Relaxed structures: Cd3Hg2Se5

The amount of Cu in Cd3Hg2Se5 was varied, by putting it in place of one Cd atom (site 3 of 3) in cells of 40 and 20 atoms. In each cell the atoms and the lattice relaxed.

Cd3Hg2Se5 (R3m), relaxed in HISS:
{"group": "R3m", "cell": {"a": 4.328, "c": 52.923}, "sites": [["Cd", "3a", 0, 0, 0.1999], ["Cd", "3a", 0, 0, 0.3998], ["Cd", "3a", 0, 0, 0.5998], ["Hg", "3a", 0, 0, 0], ["Hg", "3a", 0, 0, 0.8001], ["Se", "3a", 0, 0, 0.0502], ["Se", "3a", 0, 0, 0.25], ["Se", "3a", 0, 0, 0.4499], ["Se", "3a", 0, 0, 0.6499], ["Se", "3a", 0, 0, 0.8503]]}

Cu substituting for Cd (site 3 of 3) in Cd3Hg2Se5 (R3m), 8.33% Cu, spin-polarized, relaxed in r2SCAN:
{"group": "R3m", "cell": {"a": 8.639, "c": 53.091}, "sites": [["Cd", "3a", 0, 0, 0.1988], ["Cd", "3a", 0, 0, 0.6011], ["Cd", "9b", 0.0004, 0.5002, 0.2002], ["Cd", "9b", 0.0026, 0.5013, 0.3992], ["Cd", "9b", 0.1677, 0.3353, 0.9332], ["Cu", "3a", 0, 0, 0.3995], ["Hg", "3a", 0, 0, 0.7998], ["Hg", "3a", 0, 0, 0.9991], ["Hg", "9b", 0.0012, 0.5006, 0.0026], ["Hg", "9b", 0.172, 0.344, 0.1325], ["Se", "3a", 0, 0, 0.0497], ["Se", "3a", 0, 0, 0.2489], ["Se", "3a", 0, 0, 0.445], ["Se", "3a", 0, 0, 0.6513], ["Se", "3a", 0, 0, 0.8503], ["Se", "9b", 0.0013, 0.5007, 0.2502], ["Se", "9b", 0.0226, 0.5113, 0.0522], ["Se", "9b", 0.1672, 0.3345, 0.7827], ["Se", "9b", 0.1678, 0.3355, 0.1829], ["Se", "9b", 0.1684, 0.3369, 0.9831]]}

Cu substituting for Cd (site 3 of 3) in Cd3Hg2Se5 (R3m), 8.33% Cu, spin-polarized, relaxed in PBEsol:
{"group": "R3m", "cell": {"a": 8.569, "c": 52.621}, "sites": [["Cd", "3a", 0, 0, 0.1988], ["Cd", "3a", 0, 0, 0.6012], ["Cd", "9b", 0.0006, 0.5003, 0.2002], ["Cd", "9b", 0.0038, 0.5019, 0.3992], ["Cd", "9b", 0.1676, 0.3352, 0.9332], ["Cu", "3a", 0, 0, 0.3995], ["Hg", "3a", 0, 0, 0.7998], ["Hg", "3a", 0, 0, 0.9994], ["Hg", "9b", 0.0014, 0.5007, 0.0025], ["Hg", "9b", 0.172, 0.3439, 0.1324], ["Se", "3a", 0, 0, 0.0498], ["Se", "3a", 0, 0, 0.249], ["Se", "3a", 0, 0, 0.4448], ["Se", "3a", 0, 0, 0.6513], ["Se", "3a", 0, 0, 0.8503], ["Se", "9b", 0.0014, 0.5007, 0.2503], ["Se", "9b", 0.0237, 0.5118, 0.0522], ["Se", "9b", 0.1672, 0.3343, 0.7827], ["Se", "9b", 0.1678, 0.3355, 0.1828], ["Se", "9b", 0.1682, 0.3365, 0.9832]]}

Cu substituting for Cd (site 3 of 3) in Cd3Hg2Se5 (R3m), 16.7% Cu, relaxed in r2SCAN:
20
Lattice="-4.2985 0 0 -2.1493 -3.7226 0 2.1493 -1.2409 35.1765" pbc="T T T"
Se -2.149 -1.241 0.658
Cd -2.149 -1.241 3.302
Se -4.299 -2.482 4.227
Cd -4.299 -2.482 6.876
Se -2.149 -3.723 7.79
Hg -2.149 -3.723 10.45
Se -2.149 -1.241 11.418
Cd -2.149 -1.241 14.067
Se -4.299 -2.482 14.979
Hg 0 -2.482 17.639
Se -2.149 -3.723 18.607
Cd -2.149 -3.723 21.253
Se -2.149 -1.241 22.175
Cd -2.149 -1.241 24.826
Se 0 -2.482 25.738
Hg 0 -2.482 28.411
Se -2.149 -3.723 29.354
Cu -2.149 -3.723 31.755
Se -2.149 -1.241 32.205
Hg -2.149 -1.241 34.83

Cu substituting for Cd (site 3 of 3) in Cd3Hg2Se5 (R3m), 16.7% Cu, relaxed in PBEsol:
20
Lattice="-4.2632 0 0 -2.1316 -3.692 0 2.1316 -1.2307 34.8603" pbc="T T T"
Se -2.132 -1.231 0.641
Cd -2.132 -1.231 3.266
Se -4.263 -2.461 4.18
Cd -4.263 -2.461 6.809
Se -2.132 -3.692 7.717
Hg -2.132 -3.692 10.356
Se -2.132 -1.231 11.311
Cd -2.132 -1.231 13.938
Se -4.263 -2.461 14.846
Hg 0 -2.461 17.483
Se -2.132 -3.692 18.44
Cd -2.132 -3.692 21.063
Se -2.132 -1.231 21.978
Cd -2.132 -1.231 24.604
Se 0 -2.461 25.515
Hg 0 -2.461 28.16
Se -2.132 -3.692 29.106
Cu -2.132 -3.692 31.482
Se -2.132 -1.231 31.907
Hg -2.132 -1.231 34.516

Cu substituting for Cd (site 3 of 3) in Cd3Hg2Se5 (R3m), 16.7% Cu, relaxed in HSE06:
20
Lattice="-4.3022 0 0 -2.1511 -3.7258 0 2.1511 -1.2419 35.2505" pbc="T T T"
Se -2.151 -1.242 0.68
Cd -2.151 -1.242 3.331
Se -4.302 -2.484 4.257
Cd -4.302 -2.484 6.912
Se -2.151 -3.726 7.828
Hg -2.151 -3.726 10.487
Se -2.151 -1.242 11.439
Cd -2.151 -1.242 14.095
Se -4.302 -2.484 15.01
Hg 0 -2.484 17.668
Se -2.151 -3.726 18.622
Cd -2.151 -3.726 21.275
Se -2.151 -1.242 22.198
Cd -2.151 -1.242 24.855
Se 0 -2.484 25.77
Hg 0 -2.484 28.444
Se -2.151 -3.726 29.383
Cu -2.151 -3.726 31.823
Se -2.151 -1.242 32.318
Hg -2.151 -1.242 34.922
